Relaxed structures: SnSSe

One point defect at a time was put into SnSSe: S vacancy (site 4 of 4); Se-on-S antisite (site 4 of 4); Sn interstitial. The perfect cell has 36 atoms. Its lattice was held, and the atoms relaxed.

SnSSe (P3m1), relaxed in PBE+D3(BJ) (VASP):
{"group": "P3m1", "cell": {"a": 3.751, "c": 23.775}, "sites": [["S", "1b", "1/3", "2/3", 0.127], ["S", "1c", "2/3", "1/3", 0.0049], ["S", "1c", "2/3", "1/3", 0.245], ["S", "1c", "2/3", "1/3", 0.4958], ["Se", "1a", 0, 0, 0.3743], ["Se", "1a", 0, 0, 0.8841], ["Se", "1b", "1/3", "2/3", 0.6254], ["Se", "1c", "2/3", "1/3", 0.7475], ["Sn", "1a", 0, 0, 0.0662], ["Sn", "1a", 0, 0, 0.5574], ["Sn", "1b", "1/3", "2/3", 0.3064], ["Sn", "1b", "1/3", "2/3", 0.8161]]}

A neutral S vacancy (site 4 of 4) in SnSSe (P3m1), 36-atom cell, relaxed in PBE+D3(BJ) (VASP):
35
Lattice="0 6.4963 0 -5.626 -3.2482 0 0 0 23.7749" pbc="T T T"
S -1.896 -1.092 0.133
S -3.769 2.152 0.133
S -0.02 2.154 0.134
Sn -3.769 -0.011 1.592
Sn -0.019 -0.011 1.59
Sn -1.894 3.237 1.59
S -1.892 1.073 3.039
S -3.767 4.319 3.036
S -0.019 4.322 3.036
S -5.589 -1.061 5.865
S -3.746 2.172 5.88
S -1.867 5.414 5.88
Sn -3.734 -2.153 7.346
Sn -5.607 1.09 7.346
Sn -1.849 1.098 7.312
Se -5.618 -3.214 8.945
Se -1.842 3.238 8.945
Se -3.725 0.015 8.972
S -3.682 2.697 11.711
S -1.381 5.207 11.711
Sn -3.783 -0.019 12.613
Sn -5.489 3.052 13.44
Sn -1.977 3.465 13.44
Se -1.974 1.026 14.484
Se -3.814 -1.985 14.912
Se -5.502 0.937 14.912
Se -1.934 -1.097 17.755
Se -3.792 2.122 17.755
Se -0.084 2.117 17.764
Sn -1.94 1.045 19.419
Sn -3.808 4.297 19.372
Sn -0.058 4.298 19.372
Se -3.825 -0.043 21.01
Se -1.933 3.232 21.006
Se -0.043 6.455 21.006

A neutral Se-on-S antisite (site 4 of 4) in SnSSe (P3m1), 36-atom cell, relaxed in PBE+D3(BJ) (VASP):
{"group": "P31m", "cell": {"a": 6.496, "c": 23.775}, "sites": [["S", "1a", 0, 0, 0.0048], ["S", "1a", 0, 0, 0.2443], ["S", "2b", "1/3", "2/3", 0.0048], ["S", "2b", "1/3", "2/3", 0.2442], ["S", "2b", "1/3", "2/3", 0.4969], ["S", "3c", 0, 0.3333, 0.1268], ["Se", "1a", 0, 0, 0.4904], ["Se", "1a", 0, 0, 0.7479], ["Se", "2b", "1/3", "2/3", 0.7478], ["Se", "3c", 0, 0.3322, 0.6268], ["Se", "3c", 0, 0.6656, 0.3735], ["Se", "3c", 0, 0.6667, 0.8844], ["Sn", "3c", 0, 0.3333, 0.3056], ["Sn", "3c", 0, 0.3334, 0.8164], ["Sn", "3c", 0, 0.6629, 0.5587], ["Sn", "3c", 0, 0.6667, 0.0661]]}

A neutral Sn interstitial in SnSSe (P3m1), 36-atom cell, relaxed in PBE+D3(BJ) (VASP):
{"group": "P31m", "cell": {"a": 6.496, "c": 23.775}, "sites": [["S", "3c", 0, 0.3333, 0.0104], ["S", "3c", 0, 0.3336, 0.2411], ["S", "3c", 0, 0.3391, 0.4821], ["S", "3c", 0, 0.6671, 0.132], ["Se", "1a", 0, 0, 0.3699], ["Se", "1a", 0, 0, 0.8963], ["Se", "2b", "1/3", "2/3", 0.3699], ["Se", "2b", "1/3", "2/3", 0.8953], ["Se", "3c", 0, 0.344, 0.7566], ["Se", "3c", 0, 0.6528, 0.6172], ["Sn", "1a", 0, 0, 0.0717], ["Sn", "1a", 0, 0, 0.5413], ["Sn", "1a", 0, 0, 0.6856], ["Sn", "2b", "1/3", "2/3", 0.0718], ["Sn", "2b", "1/3", "2/3", 0.5428], ["Sn", "3c", 0, 0.6669, 0.3024], ["Sn", "3c", 0, 0.6715, 0.8289]]}
